Sr2CN2O (R-3m)

The starting structure is a calculated one, made by putting other elements into a structure from the Materials Project or the Crystallography Open Database and relaxing it with the learned potential PET-OMat.

Structure relaxed by HSE06 in the program VASP. Also run on that structure: SCAN (GPAW). Relaxed separately: r2SCAN (VASP) and the machine-learned potential MACE-MPA-0.

Computing times, on virtual CPUs of a shared Intel Xeon server
Method | k-points | One run
HSE06 (VASP) | 4×4×4 | not given
r2SCAN (VASP) | 8×8×8 | not given
SCAN (GPAW) | 8×8×8 | 29 min on 2 CPUs
MS1 (VASP) | 8×8×8 | not given
r2SCAN50 (VASP) | 4×4×4 | not given
HSE06+BSE (VASP) | 7×7×7 | not given
MACE-MPA-0 | n/a | under 1 s on 1 CPU
One run is the wall time to compute the 6-atom cell from scratch, at fixed geometry with those k-points, plus any analysis of its bands, orbitals and charges, which differs between methods. Semilocal runs correct the energies, forces and stresses of HSE06 (VASP) for a coarse k-mesh, and a single run's time leaves them out. The time of a method with +BSE in its name includes its semilocal bands and screening, but not the run whose gap it borrows.

The formation energy's elemental references include diamond-cubic C. The HSE06 k-mesh is coarse, which can put its gap about 0.05 eV off.

The crystal is trigonal (R-3m). Its primitive cell in fractional coordinates:
a, b, c = 3.815, 3.815, 8.366 Å; α, β, γ = 90°, 103.18°, 120°
C 0 0 0
N 0.1012 0.0506 0.1518
N 0.8988 0.9494 0.8482
O 0 0.5 0.5
Sr 0.4538 0.2269 0.6807
Sr 0.5462 0.7731 0.3193

Sr has 3 N at 2.58 and 3 O at 2.64 Å.

Band gap (eV): HSE06 gives 4.92, r2SCAN gives 4.03, SCAN gives 4.01
Formation energy (eV/atom): HSE06 gives −1.514, r2SCAN gives −1.673, MACE-MPA-0 gives −1.530
Volume per atom (Å³): HSE06 gives 16.96, r2SCAN gives 16.95, MACE-MPA-0 gives 17.46
Bulk modulus (GPa): MACE-MPA-0 gives 67
Harmonic-mean electron mass (m_e): r2SCAN gives 0.774
Harmonic-mean hole mass (m_e): r2SCAN gives 1.05
Shear modulus (GPa): MACE-MPA-0 gives 19

In HSE06 the gap is indirect; the valence edge is mainly N p and O p; the conduction edge is mainly Sr d. r2SCAN50 typically makes a semiconductor's gap 2.2 eV too wide. The hybrid r2SCAN50 in the program VASP disagrees on the band gap, giving 7.65 eV. Excitons were added by the Bethe-Salpeter equation (HSE06+BSE, in VASP), on r2SCAN bands moved rigidly to the gap of HSE06. In tests, such excitons' binding energies lay 10 to 90% above those of published calculations. The ions are held still. In a polar crystal their screening weakens the real binding, at times severalfold if it is well under 1 eV. The equation's k-mesh and limited bands can put its refractive index 5% off, or 10% near the absorption edge. HSE06's gap is often 1 to 3 eV too narrow in a wide-gap crystal, and about 1 eV in a thin film, which puts the excitons too low by as much, and an index up to 15% too high. In HSE06+BSE, the lowest direct exciton's binding energy is 0.92 eV, the lowest bright exciton's energy is 4.24 eV and the mean refractive index at 589 nm is 1.91. The binding energy counts from the smallest direct gap, and that exciton is dark or weak.

At 0 K, PBEsol in the program Quantum ESPRESSO finds no imaginary vibration at the zone centre.